Relaxed structures: TaVCo4

A uniaxial stress strained TaVCo4 along [001]. Positive strain is tensile. The atoms and the rest of the lattice relaxed, so that the only stress is the imposed one.

TaVCo4 (F-43m), spin-polarized, relaxed in PBEsol (VASP):
{"group": "F-43m", "cell": {"a": 6.53}, "sites": [["Co", "16e", 0.1245, 0.1245, 0.3755], ["Ta", "4a", 0, 0, 0], ["V", "4d", 0.25, 0.25, 0.75]]}

TaVCo4 (F-43m), -1.2% uniaxial strain along [001], spin-polarized, relaxed in PBEsol (VASP):
{"group": "I-4m2", "cell": {"a": 4.636, "c": 6.452}, "sites": [["Co", "8i", 0, 0.2495, 0.3759], ["Ta", "2a", 0, 0, 0], ["V", "2d", 0, 0.5, 0.75]]}

TaVCo4 (F-43m), -2.4% uniaxial strain along [001], spin-polarized, relaxed in PBEsol (VASP):
{"group": "I-4m2", "cell": {"a": 4.654, "c": 6.373}, "sites": [["Co", "8i", 0, 0.25, 0.3763], ["Ta", "2a", 0, 0, 0], ["V", "2d", 0, 0.5, 0.75]]}

TaVCo4 (F-43m), -3.6% uniaxial strain along [001], spin-polarized, relaxed in PBEsol (VASP):
{"group": "I-4m2", "cell": {"a": 4.674, "c": 6.295}, "sites": [["Co", "8i", 0, 0.2506, 0.3768], ["Ta", "2a", 0, 0, 0], ["V", "2d", 0, 0.5, 0.75]]}

TaVCo4 (F-43m), -3.6% uniaxial strain along [001], other dimensions held, spin-polarized, relaxed in PBEsol (VASP):
{"group": "I-4m2", "cell": {"a": 4.617, "c": 6.295}, "sites": [["Co", "8i", 0, 0.2501, 0.3764], ["Ta", "2a", 0, 0, 0], ["V", "2d", 0, 0.5, 0.75]]}
